K2TaNbSe6 (P4/mmm)

This crystal was derived from K2TaNbO6 (P4/mmm; itself made from KTaO3 by substitution) by replacing O by Se.

Method
We optimised the atoms and lattice with plane-wave LDA in VASP, keeping the symmetry. We then ran r2SCAN+rVV10 (VASP) on the result. For comparison we relaxed it with the machine-learned potential SevenNet-l3i5.

Computing times, on virtual CPUs of a shared server
Method | k-points | One run
LDA (VASP) | 6×6×3 | 3.4 min on 1 CPU
r2SCAN+rVV10 (VASP) | 6×6×3 | 3.2 min on 4 CPUs
SevenNet-l3i5 | n/a | under 1 s on 1 CPU
One run is the wall time to compute the 10-atom cell from scratch, at fixed geometry with those k-points, plus any analysis of its bands, orbitals and charges, which differs between methods.

A machine-learned potential finds that this structure, once disturbed, distorts and gains at least 94 meV per atom. The density of states is a broadened average over interpolated bands, and can be 20% or more from the value at the Fermi level itself.

Structure
The crystal is tetragonal, P4/mmm (No. 123), with a = 5.012 Å, c = 10.026 Å. Its sites are Se 2f (0, 1/2, 0), 2g (0, 0, 0.2494), 2e (0, 1/2, 1/2); K 2h (1/2, 1/2, 0.2505); Nb 1b (0, 0, 1/2); Ta 1a (0, 0, 0).

Stability
At 0 K, SevenNet-l3i5 finds it unstable, with imaginary vibration at the zone centre (down to 119i cm⁻¹).

Properties
Formation energy (eV/atom): LDA gives −0.783, SevenNet-l3i5 gives −0.760
Volume per atom (Å³): LDA gives 25.19, SevenNet-l3i5 gives 27.58
Bulk modulus (GPa): LDA gives 76, SevenNet-l3i5 gives 60
Density of states at E_F (states/eV per atom): LDA gives 0.44, r2SCAN+rVV10 gives 0.35
Shear modulus (GPa): LDA gives 32, SevenNet-l3i5 gives 18
Debye temperature from elasticity (K): LDA gives 275, SevenNet-l3i5 gives 209

It has no band gap in LDA, and the states at the Fermi level are mainly Se p.